Relaxed structures: BNbO4

Films of BNbO4 with (110) faces were cut to different thicknesses. Each has the bulk's composition, and bare surfaces. The in-plane lattice was held at the bulk's, and all atoms relaxed.

The (110) surface of BNbO4 (I41/amd), 4.4 Å film, relaxed in LDA (Quantum ESPRESSO):
12
Lattice="5.1379 -0.0035 0 -2.26 4.6142 0 0 0 16.7456" pbc="T T F"
O 3.889 1.026 6.403
O -1.011 3.584 6.403
B -1.13 2.307 7.11
Nb 2.569 -0.002 7.361
O 2.766 2.015 7.968
O 0.112 2.595 7.968
O 1.241 0.288 8.778
O 1.636 4.323 8.778
Nb 1.439 2.305 9.385
B 0 0 9.635
O 0.119 1.277 10.343
O 2.759 3.333 10.343

The (110) surface of BNbO4 (I41/amd), 6.5 Å film, relaxed in LDA (Quantum ESPRESSO):
18
Lattice="5.1379 -0.0035 0 -2.26 4.6142 0 0 0 18.9281" pbc="T T F"
O 3.871 1.029 6.41
O -0.993 3.582 6.41
B -1.13 2.307 7.15
Nb 2.569 -0.002 7.363
O 2.79 2.018 8.011
O 0.088 2.593 8.011
O 1.173 0.38 8.696
O 1.704 4.23 8.696
B 0 0 9.464
Nb 1.439 2.305 9.464
O -0.174 1.221 10.232
O 3.052 3.389 10.232
O 2.291 1.218 10.918
O 0.587 3.393 10.918
Nb -1.13 2.307 11.565
B 2.569 -0.002 11.778
O 3.654 0.681 12.518
O -0.776 3.93 12.518

The (110) surface of BNbO4 (I41/amd), 8.7 Å film, relaxed in LDA (Quantum ESPRESSO):
24
Lattice="5.1379 -0.0035 0 -2.26 4.6142 0 0 0 21.1107" pbc="T T F"
O 3.872 1.027 6.41
O -0.994 3.584 6.41
B -1.13 2.307 7.146
Nb 2.569 -0.002 7.365
O 2.786 2.022 8.003
O 0.092 2.589 8.003
O 1.178 0.379 8.706
O 1.7 4.232 8.706
B 0 0 9.49
Nb 1.439 2.305 9.457
O -0.15 1.214 10.26
O 3.028 3.396 10.26
O 2.419 1.213 10.851
O 0.459 3.398 10.851
B 2.569 -0.002 11.62
Nb -1.13 2.307 11.653
O 3.747 0.377 12.405
O -0.869 4.233 12.405
O 0.217 2.023 13.108
O 2.661 2.587 13.108
Nb 0 0 13.746
B 1.439 2.305 13.965
O 1.303 1.028 14.701
O 1.575 3.582 14.701
